Relaxed structures: SrAg2

One point defect at a time was put into SrAg2: Sr vacancy; Ag vacancy. The perfect cell has 24 atoms. Its lattice was held, and the atoms relaxed.

SrAg2 (Imma), relaxed in r2SCAN (VASP):
{"group": "Imma", "cell": {"a": 4.817, "b": 7.714, "c": 8.256}, "sites": [["Ag", "8h", 0, 0.0547, 0.6631], ["Sr", "4e", 0, 0.25, 0.0447]]}

A neutral Sr vacancy in SrAg2 (Imma), 24-atom cell, relaxed in r2SCAN (VASP):
{"group": "Fmm2", "cell": {"a": 9.634, "b": 15.428, "c": 16.512}, "sites": [["Ag", "8c", 0, 0.0934, 0.7046], ["Ag", "8c", 0, 0.0988, 0.2086], ["Ag", "8c", 0, 0.1504, 0.5439], ["Ag", "8c", 0, 0.1555, 0.0438], ["Ag", "16e", 0.2459, 0.1549, 0.4563], ["Ag", "16e", 0.2463, 0.0945, 0.7947], ["Sr", "4a", 0, 0, 0.3961], ["Sr", "8b", 0.25, 0.25, 0.1486], ["Sr", "8c", 0, 0.2419, 0.854], ["Sr", "8d", 0.2399, 0, 0.0974]]}

A neutral Ag vacancy in SrAg2 (Imma), 24-atom cell, relaxed in r2SCAN (VASP):
23
Lattice="4.8169 -7.7141 0 4.8169 7.7141 0 4.8169 0 8.2562" pbc="T T T"
Sr 4.898 -5.758 0.313
Sr 4.735 1.956 0.313
Ag 7.225 -0.383 1.331
Ag 7.225 4.247 1.345
Ag 7.225 -3.374 1.397
Ag 2.408 -0.423 1.362
Ag 4.796 -3.446 2.781
Ag 4.819 -0.402 2.781
Ag 9.631 -0.402 2.781
Ag 4.838 4.268 2.781
Sr 7.225 -5.78 3.773
Sr 7.225 1.915 3.76
Sr 7.225 -1.942 4.486
Sr 7.225 5.773 4.505
Ag 9.636 -4.285 5.476
Ag 4.822 0.441 5.478
Ag 9.629 0.441 5.478
Ag 9.631 3.429 5.476
Ag 7.225 -4.279 6.924
Ag 7.225 0.286 6.889
Ag 12.042 0.418 6.907
Sr 9.619 -1.914 7.912
Sr 9.648 5.8 7.912
